Relaxed structures: TaTi3Si4

In TaTi3Si4, one Ti atom in 12 (site 2 of 3) was replaced by Sc, Zr or W. All runs used one cell of 32 atoms, in which the atoms and the lattice relaxed.

Sc substituting for Ti (site 2 of 3) in TaTi3Si4 (Pmmm), 1 in 12, relaxed in r2SCAN (VASP):
{"group": "Fmmm", "cell": {"a": 8.783, "b": 14.48, "c": 15.085}, "sites": [["Sc", "4b", 0, 0, 0.5], ["Si", "16j", 0.25, 0.25, 0.1236], ["Si", "16m", 0, 0.1239, 0.1263], ["Si", "16m", 0, 0.1299, 0.374], ["Si", "16n", 0.2305, 0, 0.1238], ["Ta", "16k", 0.25, 0.1251, 0.25], ["Ti", "4a", 0, 0, 0], ["Ti", "8c", 0, 0.25, 0.25], ["Ti", "8h", 0, 0.2482, 0], ["Ti", "8i", 0, 0, 0.2553], ["Ti", "16o", 0.246, 0.127, 0]]}

Sc substituting for Ti (site 2 of 3) in TaTi3Si4 (Pmmm), 1 in 12, relaxed in PBEsol (VASP):
{"group": "Fmmm", "cell": {"a": 8.617, "b": 14.384, "c": 15.119}, "sites": [["Sc", "4b", 0, 0, 0.5], ["Si", "16j", 0.25, 0.25, 0.1232], ["Si", "16m", 0, 0.1246, 0.1254], ["Si", "16m", 0, 0.1286, 0.3739], ["Si", "16n", 0.2388, 0, 0.1234], ["Ta", "16k", 0.25, 0.1253, 0.25], ["Ti", "4a", 0, 0, 0], ["Ti", "8c", 0, 0.25, 0.25], ["Ti", "8h", 0, 0.2492, 0], ["Ti", "8i", 0, 0, 0.2529], ["Ti", "16o", 0.2465, 0.1268, 0]]}

Zr substituting for Ti (site 2 of 3) in TaTi3Si4 (Pmmm), 1 in 12, relaxed in r2SCAN (VASP):
{"group": "Fmmm", "cell": {"a": 8.825, "b": 14.451, "c": 15.079}, "sites": [["Si", "16j", 0.25, 0.25, 0.1235], ["Si", "16m", 0, 0.1239, 0.1263], ["Si", "16m", 0, 0.1306, 0.3738], ["Si", "16n", 0.2294, 0, 0.124], ["Ta", "16k", 0.25, 0.1254, 0.25], ["Ti", "4a", 0, 0, 0], ["Ti", "8c", 0, 0.25, 0.25], ["Ti", "8h", 0, 0.2484, 0], ["Ti", "8i", 0, 0, 0.2564], ["Ti", "16o", 0.2465, 0.1266, 0], ["Zr", "4b", 0, 0, 0.5]]}

Zr substituting for Ti (site 2 of 3) in TaTi3Si4 (Pmmm), 1 in 12, relaxed in PBEsol (VASP):
{"group": "Fmmm", "cell": {"a": 8.67, "b": 14.356, "c": 15.109}, "sites": [["Si", "16j", 0.25, 0.25, 0.1231], ["Si", "16m", 0, 0.1245, 0.1258], ["Si", "16m", 0, 0.1296, 0.3736], ["Si", "16n", 0.2359, 0, 0.1236], ["Ta", "16k", 0.25, 0.1255, 0.25], ["Ti", "4a", 0, 0, 0], ["Ti", "8c", 0, 0.25, 0.25], ["Ti", "8h", 0, 0.2496, 0], ["Ti", "8i", 0, 0, 0.2547], ["Ti", "16o", 0.246, 0.1266, 0], ["Zr", "4b", 0, 0, 0.5]]}

W substituting for Ti (site 2 of 3) in TaTi3Si4 (Pmmm), 1 in 12, relaxed in r2SCAN (VASP):
{"group": "Fmmm", "cell": {"a": 8.88, "b": 14.209, "c": 15.013}, "sites": [["Si", "16j", 0.25, 0.25, 0.1221], ["Si", "16m", 0, 0.1244, 0.3754], ["Si", "16m", 0, 0.1247, 0.125], ["Si", "16n", 0.2456, 0, 0.1229], ["Ta", "16k", 0.25, 0.1248, 0.25], ["Ti", "4a", 0, 0, 0], ["Ti", "8c", 0, 0.25, 0.25], ["Ti", "8h", 0, 0.2497, 0.5], ["Ti", "8i", 0, 0, 0.2505], ["Ti", "16o", 0.2489, 0.1239, 0.5], ["W", "4b", 0, 0, 0.5]]}

W substituting for Ti (site 2 of 3) in TaTi3Si4 (Pmmm), 1 in 12, relaxed in PBEsol (VASP):
{"group": "Fmmm", "cell": {"a": 8.764, "b": 14.116, "c": 15.017}, "sites": [["Si", "16j", 0.25, 0.25, 0.1219], ["Si", "16m", 0, 0.1245, 0.3752], ["Si", "16m", 0, 0.125, 0.1246], ["Si", "16n", 0.2464, 0, 0.1225], ["Ta", "16k", 0.25, 0.1248, 0.25], ["Ti", "4a", 0, 0, 0], ["Ti", "8c", 0, 0.25, 0.25], ["Ti", "8h", 0, 0.2493, 0.5], ["Ti", "8i", 0, 0, 0.2499], ["Ti", "16o", 0.2495, 0.1241, 0.5], ["W", "4b", 0, 0, 0.5]]}
